Relaxed structures: C

A uniaxial stress strained pure C along [11-20]. Positive strain is tensile. The atoms and the rest of the lattice relaxed, so that the only stress is the imposed one.

C (P63/mmc), -1.5% uniaxial strain along [11-20], relaxed in rev-vdW-DF2 (Quantum ESPRESSO):
{"group": "Cmcm", "cell": {"a": 2.431, "b": 4.288, "c": 6.592}, "sites": [["C", "4c", 0, 0.0092, 0.75], ["C", "4c", 0, 0.3233, 0.25]]}

C (P63/mmc), -1.5% uniaxial strain along [11-20], relaxed in LDA (VASP):
{"group": "Cmcm", "cell": {"a": 2.412, "b": 4.256, "c": 6.617}, "sites": [["C", "4c", 0, 0.009, 0.75], ["C", "4c", 0, 0.3233, 0.25]]}

C (P63/mmc), -3% uniaxial strain along [11-20], relaxed in rev-vdW-DF2 (Quantum ESPRESSO):
{"group": "Cmcm", "cell": {"a": 2.394, "b": 4.3, "c": 6.585}, "sites": [["C", "4c", 0, 0.0095, 0.75], ["C", "4c", 0, 0.3219, 0.25]]}

C (P63/mmc), -3% uniaxial strain along [11-20], relaxed in LDA (VASP):
{"group": "Cmcm", "cell": {"a": 2.376, "b": 4.269, "c": 6.61}, "sites": [["C", "4c", 0, 0.0096, 0.75], ["C", "4c", 0, 0.3217, 0.25]]}

C (P63/mmc), -4.5% uniaxial strain along [11-20], relaxed in rev-vdW-DF2 (Quantum ESPRESSO):
{"group": "Cmcm", "cell": {"a": 2.357, "b": 4.313, "c": 6.575}, "sites": [["C", "4c", 0, 0.0092, 0.75], ["C", "4c", 0, 0.3211, 0.25]]}

C (P63/mmc), -4.5% uniaxial strain along [11-20], relaxed in LDA (VASP):
{"group": "Cmcm", "cell": {"a": 2.339, "b": 4.283, "c": 6.603}, "sites": [["C", "4c", 0, 0.0093, 0.75], ["C", "4c", 0, 0.3207, 0.25]]}

C (P63/mmc), -4.5% uniaxial strain along [11-20], relaxed in r2SCAN+rVV10 (VASP):
{"group": "Cmcm", "cell": {"a": 2.347, "b": 4.293, "c": 6.621}, "sites": [["C", "4c", 0, 0.0096, 0.75], ["C", "4c", 0, 0.3209, 0.25]]}

C (P63/mmc), -4.5% uniaxial strain along [11-20], other dimensions held, relaxed in rev-vdW-DF2 (Quantum ESPRESSO):
{"group": "Cmcm", "cell": {"a": 2.357, "b": 4.275, "c": 6.6}, "sites": [["C", "4c", 0, 0.0073, 0.75], ["C", "4c", 0, 0.3234, 0.25]]}

C (P63/mmc), -4.5% uniaxial strain along [11-20], other dimensions held, relaxed in LDA (VASP):
{"group": "Cmcm", "cell": {"a": 2.339, "b": 4.242, "c": 6.621}, "sites": [["C", "4c", 0, 0.0085, 0.75], ["C", "4c", 0, 0.3219, 0.25]]}
